Crystal record: Cr3MnGa2 (P4mm)

The starting structure is a calculated one, made by putting other elements into a structure from the Materials Project or the Crystallography Open Database and relaxing it with the learned potential PET-OMat.

Method
r2SCAN: meta-GGA DFT (our DFT code), gave the structure
HSE06: hybrid DFT (our DFT code), relaxed for itself
PBEsol: plane-wave DFT (our DFT code), relaxed for itself

Computing times, on virtual CPUs of a shared AMD EPYC server
Method | k-points | One run
r2SCAN (our DFT code) | 12×12×4 | 59 s on 1 CPU
r2SCAN (VASP) | 12×12×4 | not given
PBEsol (our DFT code) | 12×12×4 | 36 s on 1 CPU
r2SCAN+SOC (VASP) | 12×12×4 | not given
rSCAN (VASP) | 12×12×4 | not given
HSE03 (our DFT code) | 10×10×3 | 81 s on 2 CPUs
HSE06 (our DFT code) | 10×10×3 | 95 s on 2 CPUs
One run is the wall time to compute the 6-atom cell from scratch, at fixed geometry with those k-points, plus any analysis of its bands, orbitals and charges, which differs between methods.

The properties listed below are for a state with no moment on Cr or Mn. The formation energy's elemental references include antiferromagnetic fcc Mn. HSE06 tends to make a metal's bands too wide and its moments too large, so a GGA is often nearer to measurement. The density of states is a broadened average over interpolated bands, and can be 20% or more from the value at the Fermi level itself.

Structure
The crystal is tetragonal (P4mm). Its primitive cell in extended XYZ format, in Å:
6
Lattice="2.9124 0 0 0 2.9124 0 0 0 8.5072" pbc="T T T"
Cr 0 0 8.492
Cr 0 0 3.107
Cr 1.456 1.456 4.248
Mn 1.456 1.456 7.327
Ga 0 0 5.803
Ga 1.456 1.456 1.545

Properties
Property | Method and value
Formation energy (eV/atom) | r2SCAN gives 0.134, HSE06 gives 0.765, PBEsol gives −0.090
Volume per atom (Å³) | r2SCAN gives 12.03, HSE06 gives 11.95, PBEsol gives 11.87
Bulk modulus (GPa) | HSE06 gives 216, PBEsol gives 216
Density of states at E_F (states/eV per atom) | r2SCAN gives 0.68, HSE06 gives 0.48, PBEsol gives 0.75

It has no band gap in r2SCAN, and the states at the Fermi level are mainly Cr d. It has none in HSE03 or HSE06 either. The machine-learned potential MACE-MPA-0 disagrees on the bulk modulus, giving 132 GPa. VdW-DF2 in the program VASP disagrees on the volume per atom, giving 13.08 Å³.

Stability
At 0 K, r2SCAN finds no imaginary vibration at the zone centre. In r2SCAN it is unstable against its elements.